Relaxed structures: W8Mo

One point defect at a time was put into W8Mo: W vacancy (next to 2 Mo and 6 W); Mo-on-W antisite (next to 2 Mo and 6 W); N interstitial. The perfect cell has 27 atoms. Its lattice was held, and the atoms relaxed.

W8Mo (I4/mmm), relaxed in r2SCAN+SOC:
{"group": "I4/mmm", "cell": {"a": 9.502, "c": 3.168}, "sites": [["Mo", "2a", 0, 0, 0], ["W", "8h", 0.1666, 0.1666, 0.5], ["W", "8i", 0, 0.3333, 0]]}

A neutral W vacancy (next to 2 Mo and 6 W) in W8Mo (I4/mmm), 27-atom cell, relaxed in r2SCAN:
{"group": "Fmm2", "cell": {"a": 9.51, "b": 13.429, "c": 13.429}, "sites": [["Mo", "4a", 0, 0, 0.3325], ["Mo", "8d", 0.1668, 0, 0.8334], ["W", "4a", 0, 0, 0.6676], ["W", "8c", 0, 0.1655, 0.8342], ["W", "8c", 0, 0.1659, 0.1658], ["W", "8c", 0, 0.1675, 0.5001], ["W", "8d", 0.1662, 0, 0.1664], ["W", "8d", 0.1686, 0, 0.4999], ["W", "16e", 0.1663, 0.1663, 0], ["W", "16e", 0.1675, 0.1661, 0.3338], ["W", "16e", 0.1676, 0.1663, 0.6662]]}

A neutral W vacancy (next to 2 Mo and 6 W) in W8Mo (I4/mmm), 27-atom cell, relaxed in PBEsol:
{"group": "Fmm2", "cell": {"a": 9.473, "b": 13.358, "c": 13.358}, "sites": [["Mo", "4a", 0, 0, 0.3325], ["Mo", "8d", 0.1666, 0, 0.8336], ["W", "4a", 0, 0, 0.6676], ["W", "8c", 0, 0.1654, 0.8343], ["W", "8c", 0, 0.1658, 0.1658], ["W", "8c", 0, 0.1674, 0.5], ["W", "8d", 0.166, 0, 0.1663], ["W", "8d", 0.1686, 0, 0.4998], ["W", "16e", 0.1661, 0.166, 0], ["W", "16e", 0.1674, 0.1661, 0.3338], ["W", "16e", 0.1675, 0.1663, 0.6663]]}

A neutral W vacancy (next to 2 Mo and 6 W) in W8Mo (I4/mmm), 27-atom cell, relaxed in r2SCAN+SOC:
{"group": "Fmm2", "cell": {"a": 9.504, "b": 13.437, "c": 13.437}, "sites": [["Mo", "4a", 0, 0, 0.3325], ["Mo", "8d", 0.1666, 0, 0.8335], ["W", "4a", 0, 0, 0.6675], ["W", "8c", 0, 0.1657, 0.834], ["W", "8c", 0, 0.1661, 0.1661], ["W", "8c", 0, 0.1675, 0.5001], ["W", "8d", 0.1661, 0, 0.1663], ["W", "8d", 0.1682, 0, 0.4999], ["W", "16e", 0.1659, 0.166, 0], ["W", "16e", 0.1674, 0.1662, 0.3339], ["W", "16e", 0.1675, 0.1663, 0.6662]]}

A neutral Mo-on-W antisite (next to 2 Mo and 6 W) in W8Mo (I4/mmm), 27-atom cell, relaxed in r2SCAN:
{"group": "Fmm2", "cell": {"a": 9.51, "b": 13.429, "c": 13.429}, "sites": [["Mo", "4a", 0, 0, 0], ["Mo", "4a", 0, 0, 0.3333], ["Mo", "8d", 0.1666, 0, 0.8334], ["W", "4a", 0, 0, 0.6668], ["W", "8c", 0, 0.1666, 0.8333], ["W", "8c", 0, 0.1667, 0.1667], ["W", "8c", 0, 0.1667, 0.5], ["W", "8d", 0.1666, 0, 0.1667], ["W", "8d", 0.1666, 0, 0.4999], ["W", "16e", 0.1666, 0.1665, 0], ["W", "16e", 0.1667, 0.1666, 0.6667], ["W", "16e", 0.1667, 0.1665, 0.3334]]}

A neutral Mo-on-W antisite (next to 2 Mo and 6 W) in W8Mo (I4/mmm), 27-atom cell, relaxed in PBEsol:
{"group": "Fmm2", "cell": {"a": 9.473, "b": 13.358, "c": 13.358}, "sites": [["Mo", "4a", 0, 0, 0], ["Mo", "4a", 0, 0, 0.3333], ["Mo", "8d", 0.1666, 0, 0.8334], ["W", "4a", 0, 0, 0.6669], ["W", "8c", 0, 0.1666, 0.8333], ["W", "8c", 0, 0.1666, 0.1667], ["W", "8c", 0, 0.1667, 0.4999], ["W", "8d", 0.1666, 0, 0.1667], ["W", "8d", 0.1667, 0, 0.4999], ["W", "16e", 0.1666, 0.1665, 0.9999], ["W", "16e", 0.1667, 0.1666, 0.6667], ["W", "16e", 0.1668, 0.1665, 0.3334]]}

A neutral Mo-on-W antisite (next to 2 Mo and 6 W) in W8Mo (I4/mmm), 27-atom cell, relaxed in r2SCAN+SOC:
{"group": "Fmm2", "cell": {"a": 9.504, "b": 13.437, "c": 13.437}, "sites": [["Mo", "4a", 0, 0, 0.3333], ["Mo", "4a", 0, 0, 0], ["Mo", "8d", 0.1666, 0, 0.8334], ["W", "4a", 0, 0, 0.6668], ["W", "8c", 0, 0.1666, 0.8333], ["W", "8c", 0, 0.1667, 0.1667], ["W", "8c", 0, 0.1667, 0.5], ["W", "8d", 0.1666, 0, 0.1667], ["W", "8d", 0.1666, 0, 0.4999], ["W", "16e", 0.1666, 0.1665, 0], ["W", "16e", 0.1667, 0.1666, 0.6667], ["W", "16e", 0.1667, 0.1665, 0.3334]]}

A neutral N interstitial in W8Mo (I4/mmm), 27-atom cell, relaxed in r2SCAN:
{"group": "I4/mmm", "cell": {"a": 9.496, "c": 9.51}, "sites": [["Mo", "2b", 0, 0, 0.5], ["Mo", "4e", 0, 0, 0.2001], ["N", "2a", 0, 0, 0], ["W", "8h", 0.1636, 0.1636, 0], ["W", "8j", 0, 0.335, 0.5], ["W", "16m", 0.1691, 0.1691, 0.3367], ["W", "16n", 0, 0.3337, 0.1684]]}

A neutral N interstitial in W8Mo (I4/mmm), 27-atom cell, relaxed in PBEsol:
{"group": "I4/mmm", "cell": {"a": 9.446, "c": 9.473}, "sites": [["Mo", "2b", 0, 0, 0.5], ["Mo", "4e", 0, 0, 0.2009], ["N", "2a", 0, 0, 0], ["W", "8h", 0.1628, 0.1628, 0], ["W", "8j", 0, 0.3352, 0.5], ["W", "16m", 0.1692, 0.1692, 0.337], ["W", "16n", 0, 0.3334, 0.1685]]}

A neutral N interstitial in W8Mo (I4/mmm), 27-atom cell, relaxed in r2SCAN+SOC:
{"group": "I4/mmm", "cell": {"a": 9.502, "c": 9.504}, "sites": [["Mo", "2b", 0, 0, 0.5], ["Mo", "4e", 0, 0, 0.2003], ["N", "2a", 0, 0, 0], ["W", "8h", 0.1634, 0.1634, 0], ["W", "8j", 0, 0.3351, 0.5], ["W", "16m", 0.1692, 0.1692, 0.3367], ["W", "16n", 0, 0.3336, 0.1685]]}
